Relaxed structures from a DFT study of Si on F's site in CaF2 (Fm-3m)

They can include metastable forms and reference structures, such as a clean host or a free molecule. Learned potentials proposed many of the starting structures, and made any amorphous part.

A periodic cell (Ca39F77Si, charge +3), relaxed in r2SCAN:
117
Lattice="-8.1575 5.4383 8.1575 -8.1575 -8.1575 5.4383 8.1575 5.4383 8.1575" pbc="T T T"
F -1.457 -1.484 1.41
Ca -2.757 -0.025 2.744
F -3.771 -3.783 3.769
F 1.343 1.325 4.043
F -4.098 -1.317 4.095
F -1.308 -1.328 4.075
F -4.095 1.352 4.096
F -1.435 1.317 4.178
F -6.621 -6.684 4.893
Ca -4.966 -4.971 4.975
Ca -2.577 -2.593 5.444
Ca -5.438 -0.016 5.432
Ca 2.727 2.717 5.399
Ca 0.007 -0.018 5.519
Ca -2.772 2.687 5.497
Si -6.55 -6.642 6.59
F -6.647 -4.949 6.668
F -4.038 -4.032 6.723
F 1.372 4.073 6.703
F -9.453 -6.842 6.834
F -6.753 -1.616 6.757
F -4.035 -1.343 6.809
F -6.781 1.335 6.801
F -4.111 1.363 6.832
F -1.361 1.368 6.824
F 1.383 1.357 6.775
F -4.095 4.087 6.839
F -1.343 4.068 6.779
F 4.062 4.071 6.757
F -6.835 4.177 6.826
F -1.313 -1.333 6.855
Ca -8.109 -0.026 8.13
Ca 0.021 2.734 8.115
Ca -2.646 5.368 8.079
Ca -5.328 -2.634 8.235
Ca -2.712 0.038 8.173
Ca -5.451 2.721 8.185
Ca -8.406 -5.431 8.426
F -6.815 -4.073 9.348
F 1.343 4.124 9.442
F -4.059 -4.07 9.495
F -9.443 -1.382 9.46
F -6.732 -1.343 9.504
F -4.029 -1.321 9.548
F -1.338 -1.327 9.534
F -9.466 1.333 9.466
F -6.78 1.361 9.527
F -4.075 1.43 9.532
F -1.361 1.401 9.515
F 1.355 1.38 9.5
F -1.358 4.088 9.484
F 4.08 4.101 9.453
F -9.594 -4.04 9.611
F -6.822 4.074 9.582
F -4.083 4.225 9.579
Ca -10.737 -0.01 10.75
Ca 2.72 2.848 10.733
Ca -0.064 0.085 10.813
Ca -0.021 5.463 10.836
Ca -8.111 -2.69 10.866
Ca -2.703 -2.704 10.882
Ca -5.406 0.026 10.908
Ca -8.158 2.648 10.923
Ca -2.706 2.72 10.872
Ca -5.421 5.144 11.187
F -4.069 6.755 12.081
F -9.49 -1.374 12.208
F -6.772 -1.351 12.226
F -3.993 -1.359 12.245
F -12.183 -1.283 12.21
F -1.333 1.351 12.239
F 1.441 1.393 12.203
F -1.366 4.107 12.189
F 1.342 4.083 12.18
F -1.352 6.826 12.22
F 1.353 6.775 12.232
F -1.186 -1.417 12.253
F -9.457 1.327 12.269
F -6.754 1.336 12.272
F -4.03 1.331 12.267
F -6.816 3.969 12.4
F -4.021 3.962 12.359
Ca -5.428 -2.695 13.547
Ca -0.064 2.786 13.493
Ca -8.145 0.001 13.609
Ca -2.672 -0.019 13.61
Ca -2.687 5.437 13.605
Ca 0.028 8.117 13.582
Ca -5.406 2.623 13.708
F -13.011 -1.221 14.808
F -6.842 -1.36 14.944
F -9.757 -1.33 14.93
F -1.327 4.067 14.911
F -4.095 6.774 14.863
F -1.339 6.756 14.945
F -1.444 9.404 14.909
F -4.055 -1.371 14.953
F -6.783 1.334 15.011
F -3.985 1.316 14.986
F -9.489 1.396 14.989
F -1.185 1.35 14.99
F -4.057 4.072 14.993
F -6.772 4.059 15.08
Ca -5.427 -0.042 16.319
Ca -2.697 2.729 16.303
Ca -5.426 5.425 16.327
Ca -2.78 8.076 16.271
Ca -0.265 10.576 16.324
Ca -10.796 0.089 16.389
Ca -8.118 2.723 16.382
F -4.092 6.764 17.602
F -6.76 1.347 17.705
F -4.063 1.327 17.675
F -9.481 1.387 17.712
F -4.034 4.052 17.687
F -6.757 4.096 17.963
Ca -5.343 2.631 18.984

A periodic cell (Ca20F39Si, charge +3), relaxed in r2SCAN:
60
Lattice="-2.7192 5.4383 8.1575 8.1575 5.4383 2.7192 -8.1575 5.4383 -2.7192" pbc="T T T"
F -6.804 5.117 -1.489
Si -6.954 6.795 -1.517
F -4.152 4.029 -1.373
F -4.127 6.778 -1.322
Ca -2.698 2.764 -0.101
Ca -2.788 8.089 0.027
Ca -5.122 5.296 0.191
F -6.989 6.629 0.567
F -0.503 1.293 1.239
F 1.334 7.189 1.302
F -1.321 9.483 1.328
F -3.924 3.992 1.435
F -1.359 4.056 1.358
F 4.131 4.201 1.407
F 1.365 4.373 1.433
F -4.03 9.545 1.361
F -4.125 6.806 1.469
F -1.387 6.78 1.457
Ca 2.811 5.546 2.736
Ca -2.709 5.48 2.817
Ca -0.07 8.077 2.844
Ca -5.318 8.292 2.78
Ca -2.727 10.828 2.764
Ca -0.065 3.154 2.907
F 1.433 9.474 3.928
F -1.356 12.345 3.895
F 4.348 6.791 4.023
F -4.113 12.193 4.04
F 1.415 6.771 4.098
F -4.035 6.874 4.123
F -9.546 9.415 4.099
F -1.369 9.53 4.06
F -6.757 9.571 4.128
F -4.046 9.569 4.143
F 1.428 4.113 4.205
F -1.406 4.234 4.249
F -1.324 6.848 4.363
Ca -0.009 10.884 5.273
Ca 2.779 8.132 5.416
Ca -2.757 13.49 5.352
Ca -2.751 8.241 5.495
Ca -5.445 10.919 5.471
Ca 0.07 5.469 5.559
F 1.383 12.287 6.479
F 1.434 9.646 6.602
F 4.098 9.521 6.75
F -1.332 12.172 6.682
F -4.11 6.735 6.79
F 1.309 6.914 6.837
F -4.076 9.55 6.825
F -1.306 9.487 6.783
F -4.093 12.219 6.842
F -1.489 6.675 7.459
Ca 2.699 10.931 8.002
Ca 0.093 13.513 7.987
Ca 0.244 8.494 8.103
Ca -2.702 10.959 8.157
F 3.838 9.28 9.255
F 1.377 12.255 9.387
Ca 5.076 10.457 10.471

A periodic cell (Ca39F77Si, charge +3), relaxed in r2SCAN:
117
Lattice="-8.1575 5.4383 8.1575 -8.1575 -8.1575 5.4383 8.1575 5.4383 8.1575" pbc="T T T"
F -1.382 -1.359 1.268
Ca -2.767 -0.059 2.77
F -1.329 1.439 3.902
F -3.959 -3.951 4.012
F -1.31 -1.294 4.048
F -4.053 1.352 4.041
F 1.416 1.448 4.018
F -4.068 -1.357 4.07
F -6.918 -6.939 4.862
Ca -5.137 -5.138 5.399
Ca -5.431 -0.018 5.4
Ca 0.047 0.054 5.405
Ca -2.698 2.737 5.405
Ca -2.626 -2.63 5.45
Ca 2.749 2.786 5.473
Si -6.969 -6.984 6.559
F -8.659 -6.907 6.633
F -4.046 1.384 6.729
F -1.329 1.401 6.697
F -6.745 -4.095 6.798
F -3.965 -3.95 6.819
F -6.793 -1.364 6.772
F -4.051 -1.307 6.764
F -1.293 -1.3 6.773
F -6.762 1.363 6.751
F 1.375 1.394 6.761
F -4.074 4.109 6.774
F -1.375 4.13 6.794
F 1.349 4.14 6.791
F 4.049 4.129 6.801
Ca -5.344 2.679 8.045
Ca -5.417 -2.617 8.148
Ca -8.141 0.028 8.139
Ca -2.693 0.039 8.09
Ca 0.001 2.771 8.103
Ca -8.144 -5.123 8.41
F -6.919 4.917 9.358
F -4.098 -4.059 9.46
F -9.512 -1.3 9.495
F -4.092 -1.28 9.464
F -1.37 -1.326 9.476
F -6.791 -1.213 9.507
F -9.528 1.397 9.516
F -4.064 1.402 9.455
F -1.373 1.41 9.455
F 1.325 1.367 9.476
F -6.808 1.668 9.475
F -4.217 4.123 9.541
F -1.41 4.111 9.488
F 1.364 4.088 9.483
F 4.084 4.068 9.505
F -9.539 -3.938 9.593
F -6.754 -3.898 9.592
Ca -2.829 -2.688 10.727
Ca -10.868 0.01 10.839
Ca -5.447 0.089 10.843
Ca -0.077 0.089 10.766
Ca -2.702 2.747 10.833
Ca 2.705 2.728 10.823
Ca 0.021 5.412 10.827
Ca -8.16 -2.587 10.937
Ca -8.22 2.691 10.943
Ca -5.134 5.471 11.147
F -6.73 4.136 12.105
F -1.383 -1.418 12.177
F -12.377 -1.303 12.218
F -6.781 -1.285 12.235
F -4.079 -1.301 12.171
F 1.41 1.203 12.205
F -9.501 1.381 12.245
F -6.802 1.414 12.223
F -4.084 1.418 12.18
F -1.344 1.357 12.195
F 1.377 4.006 12.214
F -1.314 4.056 12.217
F 1.406 6.744 12.163
F -1.328 6.757 12.189
F -9.574 -1.303 12.251
F -3.963 4.054 12.32
F -3.949 6.872 12.335
Ca 0.033 8.036 13.443
Ca -2.772 0.097 13.475
Ca -10.883 -2.682 13.587
Ca -5.418 -2.686 13.569
Ca -8.131 0.026 13.612
Ca -5.435 2.728 13.606
Ca 0.023 2.7 13.57
Ca -2.627 5.413 13.649
F -1.636 9.225 14.633
F -3.801 -1.369 14.897
F -9.494 -1.338 14.941
F -6.71 -1.349 14.93
F -9.461 1.403 14.936
F -4.054 1.366 14.899
F -1.314 4.001 14.949
F -6.784 4.105 14.946
F 1.3 9.492 14.901
F -12.232 -1.291 14.972
F -1.34 1.217 14.964
F -6.757 1.376 14.956
F -4.071 4.086 14.97
F -1.319 6.744 14.964
F -4.099 6.767 14.95
Ca -0.45 10.431 15.829
Ca -10.795 0.05 16.316
Ca -5.383 -0.015 16.265
Ca -8.124 2.735 16.304
Ca -2.719 2.746 16.287
Ca -5.457 5.432 16.312
Ca -2.831 8.049 16.298
F -6.746 1.325 17.644
F -4.042 1.336 17.622
F -9.463 1.401 17.613
F -4.079 4.051 17.658
F -4.125 6.757 17.67
F -6.811 4.059 17.887
Ca -5.35 2.642 18.943

A periodic cell (Ca20F39Si, charge -2, atomic moments summing to 0.5 μB), relaxed in r2SCAN:
60
Lattice="-2.7192 5.4383 8.1575 8.1575 5.4383 2.7192 -8.1575 5.4383 -2.7192" pbc="T T T"
Ca -8.059 5.509 -2.557
F -3.646 6.324 -1.102
Si -6.457 7.209 -0.558
Ca -2.664 2.613 -0.05
Ca -5.167 5.032 -0.024
Ca -2.781 8.089 -0.022
F 1.683 4.544 0.835
F -1.369 6.818 1.314
F 1.482 9.409 1.305
F -4.13 9.496 1.278
F -1.373 9.499 1.318
F -3.897 3.911 1.446
F -1.317 4.15 1.359
F 1.359 6.903 1.388
F -4.103 6.718 1.51
Ca -5.721 8.171 2.376
F -8.045 7.937 2.474
Ca 2.709 5.381 2.58
Ca -2.805 10.786 2.647
Ca -2.715 5.501 2.726
Ca 0.047 8.208 2.684
Ca -0.483 2.824 2.999
F 1.167 4.401 3.893
F 4.012 6.743 3.972
F -1.299 6.873 4.013
F -4.084 9.383 3.984
F -1.336 9.535 3.961
F -6.733 9.587 4
F -4.192 12.116 3.964
F 6.649 6.802 4.124
F 1.339 6.906 4.136
F 1.45 9.522 4.088
F -1.708 12.134 4.096
F -1.584 4.317 4.241
F -3.958 6.679 4.173
F -9.484 9.59 4.172
Ca 0.003 11.002 5.287
Ca -2.71 8.142 5.363
Ca -5.359 10.779 5.365
Ca -0.009 5.493 5.476
Ca 2.723 8.111 5.452
Ca -2.645 13.647 5.553
F -1.375 9.563 6.525
F -1.369 6.847 6.747
F -6.676 9.236 6.654
F 1.388 9.581 6.673
F 1.568 12.152 6.737
F -3.986 12.256 6.688
F -4.013 6.77 6.837
F 4.067 9.388 6.818
F -4.043 9.479 6.784
F 1.357 6.82 6.895
F -1.365 12.178 6.853
Ca -0.011 8.317 7.977
Ca 0.079 13.507 7.977
Ca 2.817 10.82 8.137
Ca -2.757 10.921 8.093
F 1.532 9.401 9.383
F 1.405 12.112 9.436
F 4.152 9.52 9.573

A periodic cell (Ca20F39Si, charge -2, atomic moments summing to 0.5 μB), relaxed in r2SCAN:
60
Lattice="-2.7192 5.4383 8.1575 8.1575 5.4383 2.7192 -8.1575 5.4383 -2.7192" pbc="T T T"
F -4.092 4.058 -1.331
F -3.929 6.804 -1.291
Si -7.09 6.106 -0.761
Ca -2.709 2.724 -0.091
Ca -2.626 8.255 -0.065
F 0.222 8.503 0.13
Ca -4.924 5.409 0.332
F -1.361 4.29 1.244
F -1.609 9.74 1.271
F 4.033 4.08 1.356
F 1.325 4.214 1.359
F -1.329 6.865 1.376
F -3.827 7.041 1.402
F -4.164 9.596 1.406
F -3.84 3.931 1.509
F 1.479 6.89 1.502
F -5.673 5.796 2.461
Ca -0.026 8.443 2.478
Ca -0.183 2.97 2.649
Ca 2.756 5.44 2.722
Ca -5.396 8.164 2.748
Ca -2.724 11.022 2.723
Ca -2.689 5.578 2.777
F -9.413 9.619 3.853
F 4.056 6.827 4.039
F -1.257 6.975 4.016
F -1.376 9.648 4.04
F 1.286 3.918 4.13
F -1.404 4.268 4.053
F -3.988 6.916 4.143
F 6.607 7.021 4.089
F 1.37 9.179 4.088
F -6.766 9.616 4.094
F -4.066 9.585 4.076
F -4.084 12.278 4.106
F -1.36 12.42 4.106
F 1.505 6.63 4.177
Ca 0.182 10.892 5.243
Ca 0.058 5.545 5.404
Ca -2.652 8.283 5.429
Ca -5.441 10.901 5.439
Ca 2.736 8.168 5.5
Ca -2.7 13.63 5.474
F -1.386 6.85 6.683
F -4.12 6.851 6.709
F -4.047 12.25 6.748
F -1.279 12.207 6.701
F 1.283 9.497 6.835
F -4.065 9.577 6.767
F -1.344 9.56 6.809
F 4.111 9.565 6.796
F 1.243 12.467 6.841
F 1.346 6.85 6.879
Ca 2.616 10.954 7.965
Ca -2.643 11.06 8.147
Ca -0.139 13.721 8.137
Ca -0.096 8.094 8.263
F 3.912 9.562 9.286
F 1.368 12.239 9.469
Ca 5.32 10.781 10.547

A periodic cell (Ca39F77Si, charge -2, atomic moments summing to 0.4 μB), relaxed in r2SCAN:
117
Lattice="-8.1575 5.4383 8.1575 -8.1575 -8.1575 5.4383 8.1575 5.4383 8.1575" pbc="T T T"
F -1.627 -1.193 1.264
Si 1.052 0.694 1.97
Ca -2.724 0.097 2.723
F -1.38 -1.325 4.014
F -4.091 -4.062 4.081
F -4.079 -1.325 4.057
F -4.086 1.414 4.08
F -1.369 1.482 4.17
Ca 0.202 -0.034 5.182
Ca -2.71 -2.692 5.377
Ca -5.425 0.003 5.417
Ca 2.738 2.626 5.417
Ca -5.548 -5.553 5.549
Ca -2.756 2.748 5.479
F -1.35 -1.32 6.716
F -6.768 1.325 6.727
F -4.097 -4.077 6.769
F -6.865 -3.985 6.79
F -4.079 -1.365 6.766
F -6.793 -1.317 6.794
F -4.131 1.385 6.792
F -1.434 1.413 6.82
F 1.217 1.456 6.821
F -4.088 4.11 6.82
F -1.378 4.122 6.811
F 1.338 4.072 6.783
F 4.019 4.073 6.761
Ca -8.379 -5.204 8.129
Ca -5.468 -2.734 8.128
Ca -2.717 0.011 8.092
Ca -0.05 2.74 8.145
Ca -5.551 2.757 8.132
Ca 2.683 5.412 8.144
Ca -8.138 0.115 8.19
F -7.839 3.065 8.409
F -6.864 -4.152 9.548
F -4.125 -4.059 9.472
F -6.816 -1.403 9.495
F -4.1 -1.362 9.461
F -9.518 -1.296 9.529
F -1.382 -1.348 9.47
F -4.052 1.333 9.481
F -1.346 1.341 9.506
F -9.601 1.371 9.528
F 1.339 1.377 9.509
F -1.399 4.092 9.523
F 1.303 4.074 9.512
F 3.974 4.081 9.511
F -9.628 -3.951 9.567
F -6.708 1.295 9.616
F -4.082 3.986 9.566
Ca -8.2 2.902 10.663
Ca -2.787 -2.718 10.798
Ca 0.004 -0.003 10.85
Ca -2.673 2.641 10.849
Ca -8.174 -2.705 10.883
Ca -10.908 0.048 10.889
Ca -5.433 -0.039 10.874
Ca 2.71 2.708 10.876
Ca 0.012 5.456 10.855
Ca -4.939 5.339 11.198
F -6.826 -1.42 12.216
F -4.109 -1.396 12.212
F -1.44 -1.359 12.169
F -9.554 -1.339 12.228
F -4.068 1.312 12.186
F -9.492 1.408 12.186
F -1.337 1.351 12.217
F 1.346 1.357 12.244
F -6.73 3.723 12.167
F -1.292 4.107 12.221
F 1.385 4.092 12.22
F -1.252 6.811 12.212
F 1.396 6.8 12.206
F -12.266 -1.34 12.256
F -6.721 1.196 12.289
F -3.766 6.951 12.285
F -3.811 3.868 12.404
F -5.652 5.743 13.299
Ca -8.155 0.017 13.544
Ca -10.902 -2.709 13.597
Ca -2.782 0.024 13.553
Ca -5.434 2.681 13.617
Ca 0.006 2.772 13.573
Ca 0.019 8.152 13.581
Ca -2.676 5.462 13.673
F -1.507 9.462 14.748
F 1.446 9.569 14.711
F -6.825 -1.356 14.926
F -4.192 -1.353 14.923
F -9.482 -1.346 14.929
F -6.821 1.345 14.95
F -9.515 1.397 14.882
F -1.461 1.537 14.885
F -6.823 4.032 14.94
F -1.348 6.806 14.942
F -12.1 -1.375 15.005
F -1.628 -1.12 15.018
F -4.093 1.364 14.969
F -4.067 4.094 15.009
F -1.323 4.147 14.988
F -4.029 6.846 15.022
Ca -5.497 5.49 16.197
Ca -5.464 0.015 16.294
Ca -10.81 0.068 16.259
Ca -8.172 2.756 16.26
Ca -2.753 2.807 16.327
Ca -2.723 8.185 16.311
F -9.518 1.402 17.597
F -6.822 1.386 17.586
F -6.81 4.115 17.607
F -4.111 1.399 17.665
F -4.092 4.149 17.666
F -4.127 6.813 17.67
Ca -5.429 2.791 18.969
F -6.84 4.089 20.284
Ca -8.274 2.554 21.468

A periodic cell (Ca39F77Si, atomic moments summing to 0.5 μB), relaxed in r2SCAN:
117
Lattice="-8.1575 5.4383 8.1575 -8.1575 -8.1575 5.4383 8.1575 5.4383 8.1575" pbc="T T T"
F -1.347 -1.369 1.359
Ca -2.707 0.006 2.705
F -4.01 -3.957 3.906
F -4.086 -1.321 4.049
F -1.368 -1.354 4.056
F 1.216 1.214 4.13
F -4.092 1.359 4.079
F -1.417 1.376 4.092
Ca -5.423 -5.208 5.078
Ca 2.725 2.647 5.308
Ca -2.698 -2.679 5.405
Ca -5.444 -0.003 5.438
Ca -0.062 -0.041 5.497
Ca -2.747 2.708 5.454
F -4.04 -3.986 6.629
F -6.911 -3.939 6.654
F -1.382 -1.385 6.826
F -6.803 -1.322 6.774
F -4.088 -1.346 6.78
F -1.389 1.342 6.809
F 1.355 1.327 6.77
F -6.79 1.382 6.807
F -4.095 1.364 6.81
F 1.369 4.037 6.758
F 4.076 4.037 6.769
F -6.78 4.095 6.836
F -4.086 4.084 6.826
F -1.365 4.065 6.789
Si -5.637 -6.228 7.535
Ca -5.449 -2.824 8.109
Ca 0.007 2.704 8.12
Ca 2.721 5.411 8.117
Ca -8.263 -5.362 8.193
Ca -8.125 -0.02 8.16
Ca -2.758 -0.025 8.163
Ca -5.439 2.704 8.169
Ca -8.091 5.442 8.194
F -9.573 -4.061 9.539
F -6.881 -4.067 9.534
F -9.514 -1.364 9.51
F -6.791 -1.397 9.499
F -4.088 -1.386 9.505
F -1.373 -1.372 9.518
F -9.518 1.347 9.497
F -6.796 1.324 9.533
F -1.363 1.334 9.498
F -4.086 1.355 9.528
F 1.358 1.357 9.463
F -1.359 4.053 9.493
F 1.343 4.09 9.47
F 4.1 4.096 9.476
F -4.021 -4.051 9.551
F -6.808 3.989 9.593
F -4.049 4.078 9.58
Ca -10.86 -0.004 10.821
Ca -0.024 -0.01 10.837
Ca 2.722 2.793 10.775
Ca -8.162 -2.721 10.883
Ca -2.706 -2.728 10.896
Ca -5.441 -0.054 10.868
Ca -8.203 2.645 10.886
Ca -2.677 2.651 10.874
Ca -0.017 5.45 10.861
Ca -5.434 4.918 11.174
F 1.313 1.47 12.076
F -9.527 -1.371 12.233
F -6.808 -1.398 12.238
F -4.07 -1.404 12.235
F -12.234 -1.321 12.152
F -9.519 1.33 12.245
F -4.085 1.256 12.245
F -1.361 1.334 12.233
F -1.36 4.09 12.199
F 1.363 4.113 12.196
F 1.349 6.796 12.245
F -1.339 -1.373 12.255
F -6.8 1.272 12.252
F -3.987 6.521 12.295
F -1.342 6.809 12.251
F -3.982 3.819 12.404
F -6.898 3.867 12.412
Ca -0.038 2.772 13.544
Ca -10.868 -2.737 13.562
Ca -8.181 -0.037 13.613
Ca -2.711 -0.035 13.598
Ca 0.003 8.157 13.609
Ca -5.449 2.572 13.704
Ca -2.665 5.387 13.658
F -12.194 -1.19 14.733
F -6.796 -1.385 14.948
F -4.07 6.775 14.933
F -9.559 -1.384 14.967
F -4.065 -1.382 14.951
F -1.277 -1.36 14.963
F -9.522 1.346 14.964
F -6.829 1.297 15.005
F -4.082 1.296 15.001
F -1.416 1.365 14.952
F -6.808 4.032 15.008
F -4.094 4.039 14.991
F -1.346 4.054 14.979
F -1.337 6.782 14.969
F -1.329 9.52 14.971
Ca -10.909 0.012 16.341
Ca -5.449 -0.041 16.336
Ca -8.172 2.69 16.341
Ca -2.741 2.709 16.33
Ca -5.444 5.436 16.294
Ca -2.717 8.159 16.281
F -4.079 6.805 17.614
F -9.512 1.348 17.692
F -6.797 1.351 17.701
F -4.105 1.352 17.699
F -6.805 4.071 17.687
F -4.087 4.075 17.659
Ca -5.448 2.721 19.035
F -6.808 4.128 20.378

A periodic cell (Ca20F39Si, atomic moments summing to 0.5 μB), relaxed in r2SCAN:
60
Lattice="-2.7192 5.4383 8.1575 8.1575 5.4383 2.7192 -8.1575 5.4383 -2.7192" pbc="T T T"
Si -6.53 6.937 -0.9
F -3.402 6.147 -0.809
Ca -2.691 2.636 -0.055
Ca -2.752 8.111 0.003
Ca -0.063 10.841 0.022
Ca -5.08 5.008 0.093
F -6.814 6.782 0.979
F 1.313 4.286 1.237
F -1.446 4.232 1.274
F -4.118 9.49 1.318
F 1.335 6.84 1.36
F -1.387 6.854 1.396
F 1.403 9.429 1.362
F -1.39 9.514 1.358
F -3.903 3.856 1.535
F -4.202 6.72 1.514
Ca -0.367 2.988 2.723
Ca 2.666 5.404 2.686
Ca -5.458 8.204 2.677
Ca 0.009 8.175 2.717
Ca -2.754 10.87 2.687
Ca -2.753 5.53 2.763
F 3.984 6.732 4.027
F -4.068 9.498 4.036
F -6.791 9.558 4.047
F -1.35 9.566 4.027
F 1.241 4.067 4.066
F -4.1 6.844 4.128
F 1.33 6.782 4.134
F 6.614 6.829 4.103
F -1.352 6.869 4.12
F -9.525 9.548 4.105
F 1.424 9.483 4.098
F -4.063 12.215 4.058
F -1.382 12.33 4.075
F -1.473 4.264 4.185
Ca -0.004 10.925 5.317
Ca -2.717 8.177 5.436
Ca -5.372 10.827 5.435
Ca -2.729 13.66 5.446
Ca -0.012 5.505 5.523
Ca 2.73 8.096 5.485
F 1.361 12.267 6.63
F -6.726 9.24 6.685
F -1.377 9.625 6.666
F 1.378 9.62 6.699
F -3.939 12.323 6.718
F -1.312 12.255 6.74
F -4.058 6.773 6.786
F -4.041 9.49 6.778
F 4.045 9.526 6.82
F -1.355 6.861 6.877
F 1.377 6.864 6.957
Ca -0.009 8.421 7.99
Ca 2.728 10.882 8.133
Ca -2.771 10.974 8.096
Ca -0.017 13.548 8.098
F 1.328 12.116 9.448
F 1.394 9.439 9.453
F 4.043 9.529 9.525

A periodic cell (Ca20F39Si, charge +2, atomic moments summing to 0.4 μB), relaxed in r2SCAN:
60
Lattice="-2.7192 5.4383 8.1575 8.1575 5.4383 2.7192 -8.1575 5.4383 -2.7192" pbc="T T T"
F -4.634 7.024 -1.483
F -4.05 4.191 -1.256
Ca -2.67 2.703 0.022
Ca -0.085 5.485 0.007
Ca -2.796 8.143 0.049
Ca -0.281 10.642 0.056
Ca -5.482 5.187 0.262
F -6.836 6.773 1.172
F 1.336 3.977 1.33
F -4.113 6.707 1.288
F -4.031 3.99 1.449
F -1.373 4.091 1.365
F 4.151 4.241 1.386
F 1.353 6.703 1.375
F -1.406 6.784 1.423
F -1.487 9.411 1.431
F -4.129 9.497 1.352
F 1.237 9.335 1.47
Ca -0.079 2.788 2.747
Ca -5.446 8.127 2.661
Ca -2.739 10.863 2.734
Ca -2.719 5.425 2.764
Ca 2.735 5.479 2.751
Ca -0.056 8.055 2.811
F 1.357 4.051 4.031
F -4.058 6.846 4.032
F -6.754 9.482 4.027
F -4.075 9.49 4.045
F -1.362 4.083 4.106
F 1.393 6.754 4.15
F 4.137 6.779 4.075
F 6.921 6.764 4.097
F -1.368 9.529 4.076
F -9.622 9.645 4.067
F -4.102 12.202 4.096
F -1.419 12.285 4.063
F 1.28 9.41 4.177
F -1.36 6.763 4.287
Ca 0.072 5.347 5.391
Ca -2.739 8.22 5.413
Ca -5.379 10.781 5.373
Ca -0.048 10.994 5.354
Ca -2.783 13.597 5.44
Ca 2.766 8.134 5.474
Si -8.437 11.42 5.691
F -1.402 9.674 6.71
F 1.509 9.77 6.663
F 1.306 12.304 6.746
F -3.935 6.765 6.806
F -4.079 9.482 6.791
F 4.096 9.538 6.838
F -4.302 12.192 6.825
F -1.448 12.321 6.819
F 1.341 6.987 6.907
F -1.156 7.007 7.239
Ca 0.145 8.804 8.003
Ca 2.796 11.005 8.133
Ca -0.034 13.598 8.173
F 3.971 9.425 9.508
F 1.402 12.333 9.492

A periodic cell (Ca20F39Si, charge +5), relaxed in r2SCAN:
60
Lattice="-2.7192 5.4383 8.1575 8.1575 5.4383 2.7192 -8.1575 5.4383 -2.7192" pbc="T T T"
F -6.815 5.132 -1.376
Si -6.813 6.814 -1.38
F -5.116 6.822 -1.36
Ca -2.648 2.766 -0.136
Ca -2.809 8.201 0.086
Ca -5.13 5.115 0.294
F -6.829 6.807 0.317
F -0.352 1.383 1.321
F 1.347 3.058 1.338
F -4.154 6.787 1.345
F 1.352 6.821 1.334
F -1.323 9.528 1.337
F -4.085 9.569 1.347
F -1.261 4.151 1.354
F -1.421 6.851 1.44
F -3.814 3.934 1.481
Ca 2.851 5.581 2.748
Ca -5.381 8.265 2.7
Ca -2.727 5.533 2.83
Ca -0.06 8.053 2.84
Ca -2.733 10.81 2.759
Ca -0.328 3.082 3.01
F 1.354 4.104 4.006
F 4.407 6.781 3.993
F -6.793 9.504 4.049
F 1.372 9.486 3.955
F -1.377 12.285 3.99
F 1.46 6.786 4.112
F -4.085 6.893 4.051
F -4.085 9.536 4.051
F -1.378 9.507 4.051
F -4.089 12.179 4.053
F -9.541 9.487 4.163
F -1.515 4.263 4.326
F -1.305 6.854 4.391
Ca -5.437 10.804 5.349
Ca -0.115 10.866 5.337
Ca 2.847 8.103 5.415
Ca -2.791 8.265 5.405
Ca -2.862 13.539 5.409
Ca 0.1 5.433 5.49
F 1.296 12.286 6.434
F 1.496 9.694 6.509
F -1.473 12.225 6.715
F -4.018 6.787 6.763
F 1.361 6.846 6.845
F -6.856 9.532 6.769
F -1.372 9.539 6.819
F 4.07 9.536 6.772
F -4.088 9.568 6.761
F -4.42 12.223 6.832
F -1.351 6.809 7.8
Ca 0.302 8.512 7.822
Ca 2.713 10.972 7.994
Ca 0.052 13.487 7.987
Ca -2.867 11.018 8.076
F 3.799 9.372 9.346
F 1.41 12.284 9.385
F 1.249 9.583 9.476
Ca 5.113 10.553 10.539

A periodic cell (Ca20F39Si, charge +5), relaxed in HSE06:
60
Lattice="-2.7192 5.4383 8.1575 8.1575 5.4383 2.7192 -8.1575 5.4383 -2.7192" pbc="T T T"
F -5.142 6.676 -1.387
Si -5.74 7.793 -0.283
Ca -2.576 2.733 -0.085
Ca -5.398 4.809 0.015
Ca -2.527 8.362 0.19
F -6.84 6.662 0.304
F -4.623 7.219 0.833
F -6.39 8.92 0.797
F 1.293 2.874 1.31
F 1.353 9.37 1.338
F -3.911 4.193 1.431
F -1.268 4.181 1.353
F 1.326 6.548 1.438
F -1.504 6.869 1.45
F -4.004 9.68 1.444
F -1.25 9.577 1.459
F 3.498 3.489 1.795
Ca -0.503 2.748 2.767
Ca -2.573 5.436 2.85
Ca 2.883 5.717 2.841
Ca -0.007 8.089 2.82
Ca -2.631 10.913 2.804
Ca -5.303 8.373 2.907
F -3.987 6.892 3.862
F 6.876 6.787 4.021
F -6.796 9.591 3.961
F 4.201 6.981 4.08
F -9.589 9.533 4.121
F -1.301 9.529 4.142
F -3.998 9.591 4.15
F -4.002 12.256 4.13
F -1.246 4.151 4.211
F 1.425 6.639 4.21
F -1.317 6.828 4.212
F 1.383 9.424 4.214
F -1.331 12.249 4.193
Ca -5.37 10.861 5.4
Ca -2.678 8.235 5.465
Ca 2.867 8.173 5.546
Ca -0.066 10.881 5.493
Ca -2.795 13.63 5.532
Ca -0.073 5.527 5.604
F 1.388 12.339 6.497
F -4.025 6.852 6.692
F -6.727 9.42 6.698
F -4.053 9.594 6.792
F 4.195 9.571 6.838
F -1.458 12.276 6.835
F -1.374 6.823 6.947
F 1.462 6.839 6.884
F -1.382 9.639 6.887
F 1.47 9.668 6.872
F -4.377 12.338 6.867
Ca 0.073 8.266 7.698
Ca 2.866 11.061 7.974
Ca -2.869 11.022 8.104
Ca -0.017 13.538 8.05
F 1.393 12.099 9.396
F 3.862 9.628 9.531
Ca 5.368 10.835 10.815
